Relaxed structures: W2B

In strained W2B, one W atom in 16 was replaced by Ti, Fe or Mo. All runs used one cell of 24 atoms, in which the atoms and the lattice normal to the strained plane relaxed.

Ti substituting for W in W2B (I4/mcm), under -2% of biaxial strain in the (001) plane, 1 in 16, relaxed in PBE:
{"group": "Imm2", "cell": {"a": 7.736, "b": 9.747, "c": 7.736}, "sites": [["B", "8e", 0.2498, 0.1254, 0.2504], ["B", "8e", 0.25, 0.3739, 0.2497], ["Ti", "2b", 0, 0.5, 0.8301], ["W", "2a", 0, 0, 0.1706], ["W", "2a", 0, 0, 0.8288], ["W", "2b", 0, 0.5, 0.1719], ["W", "4c", 0.1707, 0, 0.5009], ["W", "4c", 0.1709, 0.5, 0.5014], ["W", "4d", 0, 0.2502, 0.3288], ["W", "4d", 0, 0.2511, 0.6711], ["W", "8e", 0.1706, 0.2508, 0.9985]]}

Fe substituting for W in W2B (I4/mcm), under -2% of biaxial strain in the (001) plane, 1 in 16, spin-polarized, relaxed in PBE:
{"group": "Imm2", "cell": {"a": 7.736, "b": 9.649, "c": 7.736}, "sites": [["B", "8e", 0.246, 0.3817, 0.7512], ["B", "8e", 0.25, 0.1254, 0.7504], ["Fe", "2b", 0, 0.5, 0.825], ["W", "2a", 0, 0, 0.1716], ["W", "2a", 0, 0, 0.8286], ["W", "2b", 0, 0.5, 0.1619], ["W", "4c", 0.1689, 0.5, 0.4986], ["W", "4c", 0.1704, 0, 0.5015], ["W", "4d", 0, 0.2506, 0.3294], ["W", "4d", 0, 0.2546, 0.6734], ["W", "8e", 0.17, 0.2513, 0.0002]]}

Mo substituting for W in W2B (I4/mcm), under -2% of biaxial strain in the (001) plane, 1 in 16, relaxed in PBE:
{"group": "Imm2", "cell": {"a": 7.736, "b": 9.77, "c": 7.736}, "sites": [["B", "8e", 0.2498, 0.1248, 0.2501], ["B", "8e", 0.25, 0.1252, 0.75], ["Mo", "2b", 0, 0.5, 0.8292], ["W", "2a", 0, 0, 0.1709], ["W", "2a", 0, 0, 0.8291], ["W", "2b", 0, 0.5, 0.1692], ["W", "4c", 0.1705, 0.5, 0.4997], ["W", "4c", 0.1706, 0, 0.5001], ["W", "4d", 0, 0.2502, 0.3294], ["W", "4d", 0, 0.2505, 0.6711], ["W", "8e", 0.1706, 0.25, 0.0001]]}
